Computed properties of Ti2SSe3 (Pmm2)

This crystal was derived from Mo2SSe3 (Pmm2; itself made from MoSe2 by substitution) by replacing Mo by V, then replacing V by Ti.

How was it computed?
Our DFT code relaxed the cell in rVV10, with our DFT code's soft PAW datasets, plane waves to 420 eV, Gaussian smearing of 0.1 eV. A copy was also relaxed with r2SCAN+rVV10 (VASP).

Computing times, on virtual CPUs of a shared AMD EPYC server
Method | k-points | One run
rVV10 (our DFT code) | 10×3×6 | 87 s on 1 CPU
r2SCAN+rVV10 (VASP) | 10×3×6 | not given
HSEsol (our DFT code) | 6×2×3 | 90 s on 2 CPUs
HSE06 (our DFT code) | 10×3×6 | 3.8 min on 8 CPUs
One run is the wall time to compute the 12-atom cell from scratch, at fixed geometry with those k-points, plus any analysis of its bands, orbitals and charges, which differs between methods.

rVV10: This metal's phonons change too much with the k-mesh or smearing to give. The formation energy's elemental references include the S8 molecule. The density of states is a broadened average over interpolated bands, and can be 20% or more from the value at the Fermi level itself. The geometry comes from the rVV10 functional, which tends to make lattice constants too large, by up to about 3%. A review of the runs doubts the density of states, as the average over energy may be far from the value at the Fermi level itself, and can even change the other way.

Where are the atoms?
data_Ti2SSe3
_symmetry_space_group_name_H-M 'Pmm2'
_symmetry_Int_Tables_number 25
_cell_length_a 3.493
_cell_length_b 12.534
_cell_length_c 6.048
_cell_angle_alpha 90
_cell_angle_beta 90
_cell_angle_gamma 90
loop_
_atom_site_label
_atom_site_fract_x
_atom_site_fract_y
_atom_site_fract_z
S1 0 0.1196 0.1671
Se1 0.5 0.3698 0.3333
Se2 0.5 0.1284 0.6658
Se3 0 0.3701 0.8338
Ti1 0.5 0 0.3244
Ti2 0 0.5 0.1671
Ti3 0 0 0.8418
Ti4 0.5 0.5 0.6667

What is known of its stability?
At 0 K, rVV10 finds a vibration that is very soft or unstable.

What does the calculation predict?
Method | Formation energy (eV/atom) | Volume per atom (Å³) | Density of states within 0.4 eV of E_F (states/eV per atom)
rVV10 | −1.034 | 22.06 | 0.55
r2SCAN+rVV10 | −1.227 | 21.73 | 0.40

It has no band gap in rVV10, and the states at the Fermi level are mainly Ti d.